MnVGaSn2 (Cmce)

The starting structure is that of V2GaSn2 (Cmce), with the V on one of its sites replaced by Mn.

Method
VASP relaxed the atoms and the lattice in PBE, with PBE PAW potentials (V_pv, Mn_pv, Ga_d, Sn_d), a 520 eV cutoff, Gaussian smearing of 0.1 eV and 5×5×4 k-points along the computed cell's own vectors. The spins are collinear and spin–orbit coupling is left out, so no moment has an orbital part. An atom's moment is the part within a sphere round it, so the atoms' moments needn't add up to the cell's. In a test, such moments on V to Ni lay typically 0.2 to 0.4 μB from measured ordered moments. In a test, a search of spin orders like the one below ended with antiparallel spins for three in four known antiferromagnets, and with parallel ones for seven in eight ferromagnets.

Computing times, on virtual CPUs of a shared server
Method | k-points | Work | Runs | Total CPU time
PBE (VASP) | 5×5×4 | 1 cell of 20 atoms, relaxed | 5 | 13 h
A total includes any relaxation, mostly from another method's geometry, and further runs for band edges, spin states, other properties or references, whose cells and meshes can differ.

The PBE formation energy is against the pure elements, each relaxed by the same method, and has no fitted corrections. In a test on known compounds, such values lay typically 0.05 eV per atom from measured enthalpies, and over 0.18 in one case of ten. It doesn't show whether the crystal is stable against other compounds.

Results
Property | Method and value
Net spin moment of the 20-atom cell | PBE gives 9.21 μB
Formation energy | PBE gives −0.051 eV/atom
Volume | PBE gives 17.78 Å³ per atom

In PBE the state given has antiparallel spins that don't cancel, and no gap or one of under 0.1 eV. Its spins started with sizes of 2.5 μB on V and 4 μB on Mn. The crystal was first relaxed from a start with parallel spins, and two other patterns of signs were then tried at that geometry. The first state is the one given. The nearest other had antiparallel spins that cancel, and lay 76 meV per atom of Mn above it. An order that wasn't tried may lie lower. The relaxation kept the symmetry of the atoms and their starting spins. Any distortions of under 0.02 Å were then averaged out.

Structure
The crystal is orthorhombic (Cmce). Its 20-atom cell in fractional coordinates:
a, b, c = 9.794, 9.794, 6.772 Å; α, β, γ = 90°, 90°, 146.8°
V 0.5706 0.4294 0.4569
V 0.4294 0.5706 0.5431
V 0.0706 0.9294 0.0431
V 0.9294 0.0706 0.9569
Mn 0.9133 0.5867 0.75
Mn 0.4133 0.0867 0.75
Mn 0.5867 0.9133 0.25
Mn 0.0867 0.4133 0.25
Ga 0.7738 0.7262 0.75
Ga 0.7262 0.7738 0.25
Ga 0.2262 0.2738 0.25
Ga 0.2738 0.2262 0.75
Sn 0.7204 0.2796 0.4239
Sn 0.3885 0.6115 0.9333
Sn 0.2796 0.7204 0.5761
Sn 0.2204 0.7796 0.0761
Sn 0.7796 0.2204 0.9239
Sn 0.8885 0.1115 0.5667
Sn 0.6115 0.3885 0.0667
Sn 0.1115 0.8885 0.4333

Spin moments in μB, in the same order of atoms:
PBE: −0.17 −0.17 −0.17 −0.17 2.64 2.64 2.64 2.64 −0.01 −0.01 −0.01 −0.01 −0.08 −0.06 −0.08 −0.08 −0.08 −0.06 −0.06 −0.06